Relaxed structures: BaSr2Au6

Films of BaSr2Au6 with (10-10) faces were cut to different thicknesses. Each has the bulk's composition, and bare surfaces. Indices refer to the conventional cell of the ordered crystal (P6/mmm). On the hexagonal axes of the simpler crystal in which Sr and Ba aren't told apart, (10-10) is of the type {11-20}. The in-plane lattice was held at the bulk's, and all atoms relaxed.

BaSr2Au6 (P6/mmm), relaxed in PBEsol (Quantum ESPRESSO):
{"group": "P6/mmm", "cell": {"a": 8.222, "c": 3.896}, "sites": [["Au", "6k", 0, 0.3355, 0.5], ["Ba", "1a", 0, 0, 0], ["Sr", "2c", "1/3", "2/3", 0]]}

The (10-10) surface of BaSr2Au6 (P6/mmm), 7.1 Å film, relaxed in r2SCAN (VASP):
9
Lattice="8.3045 0 0 0 3.9761 0 0 0 17.7728" pbc="T T F"
Au 2.76 1.988 6.48
Au 5.544 1.988 6.48
Sr 0 0 6.756
Ba 4.152 0 8.886
Au 1.364 1.988 8.886
Au 6.941 1.988 8.886
Sr 0 0 11.016
Au 2.76 1.988 11.292
Au 5.544 1.988 11.292

The (10-10) surface of BaSr2Au6 (P6/mmm), 7.1 Å film, relaxed in PBEsol (Quantum ESPRESSO):
9
Lattice="8.2214 0 0 0 3.8957 0 0 0 17.7728" pbc="T T F"
Au 2.739 1.948 6.513
Au 5.483 1.948 6.513
Sr 0 0 6.774
Ba 4.111 0 8.886
Au 1.353 1.948 8.886
Au 6.868 1.948 8.886
Sr 0 0 10.999
Au 2.739 1.948 11.26
Au 5.483 1.948 11.26

The (10-10) surface of BaSr2Au6 (P6/mmm), 14.2 Å film, relaxed in r2SCAN (VASP):
18
Lattice="8.3045 0 0 0 3.9761 0 0 0 24.8915" pbc="T T F"
Au 2.711 1.988 6.41
Au 5.593 1.988 6.41
Sr 0 0 6.767
Ba 4.152 0 8.74
Au 1.371 1.988 8.913
Au 6.934 1.988 8.913
Sr 0 0 11.249
Au 2.776 1.988 11.271
Au 5.529 1.988 11.271
Sr 4.152 0 13.642
Au 1.377 1.988 13.62
Au 6.928 1.988 13.62
Au 2.781 1.988 15.978
Au 5.523 1.988 15.978
Ba 0 0 16.151
Sr 4.152 0 18.124
Au 1.441 1.988 18.482
Au 6.863 1.988 18.482

The (10-10) surface of BaSr2Au6 (P6/mmm), 14.2 Å film, relaxed in PBEsol (Quantum ESPRESSO):
18
Lattice="8.2214 0 0 0 3.8957 0 0 0 24.8915" pbc="T T F"
Au 2.708 1.948 6.492
Au 5.514 1.948 6.492
Sr 0 0 6.814
Ba 4.111 0 8.796
Au 1.358 1.948 8.934
Au 6.863 1.948 8.934
Sr 0 0 11.255
Au 2.744 1.948 11.279
Au 5.477 1.948 11.279
Sr 4.111 0 13.637
Au 1.366 1.948 13.612
Au 6.855 1.948 13.612
Au 2.752 1.948 15.957
Au 5.469 1.948 15.957
Ba 0 0 16.096
Sr 4.111 0 18.077
Au 1.403 1.948 18.399
Au 6.818 1.948 18.399

The (10-10) surface of BaSr2Au6 (P6/mmm), 21.4 Å film, relaxed in r2SCAN (VASP):
27
Lattice="8.3045 0 0 0 3.9761 0 0 0 32.0102" pbc="T T F"
Au 2.719 1.988 6.39
Au 5.586 1.988 6.39
Sr 0 0 6.74
Ba 4.152 0 8.713
Au 1.369 1.988 8.887
Au 6.935 1.988 8.887
Sr 0 0 11.226
Au 2.78 1.988 11.24
Au 5.525 1.988 11.24
Sr 4.152 0 13.621
Au 1.393 1.988 13.594
Au 6.911 1.988 13.594
Ba 0 0 16.005
Au 2.786 1.988 16.005
Au 5.518 1.988 16.005
Sr 4.152 0 18.389
Au 1.393 1.988 18.416
Au 6.911 1.988 18.416
Sr 0 0 20.784
Au 2.78 1.988 20.77
Au 5.525 1.988 20.77
Au 1.369 1.988 23.124
Au 6.935 1.988 23.124
Ba 4.152 0 23.297
Sr 0 0 25.27
Au 2.719 1.988 25.62
Au 5.586 1.988 25.62

The (10-10) surface of BaSr2Au6 (P6/mmm), 21.4 Å film, relaxed in PBEsol (Quantum ESPRESSO):
27
Lattice="8.2214 0 0 0 3.8957 0 0 0 32.0102" pbc="T T F"
Au 2.71 1.948 6.501
Au 5.512 1.948 6.501
Sr 0 0 6.822
Ba 4.111 0 8.799
Au 1.357 1.948 8.944
Au 6.865 1.948 8.944
Sr 0 0 11.272
Au 2.748 1.948 11.284
Au 5.474 1.948 11.284
Sr 4.111 0 13.65
Au 1.378 1.948 13.618
Au 6.843 1.948 13.618
Ba 0 0 16.005
Au 2.757 1.948 16.005
Au 5.465 1.948 16.005
Sr 4.111 0 18.361
Au 1.378 1.948 18.392
Au 6.843 1.948 18.392
Sr 0 0 20.739
Au 2.748 1.948 20.726
Au 5.474 1.948 20.726
Au 1.357 1.948 23.066
Au 6.865 1.948 23.066
Ba 4.111 0 23.211
Sr 0 0 25.188
Au 2.71 1.948 25.509
Au 5.512 1.948 25.509
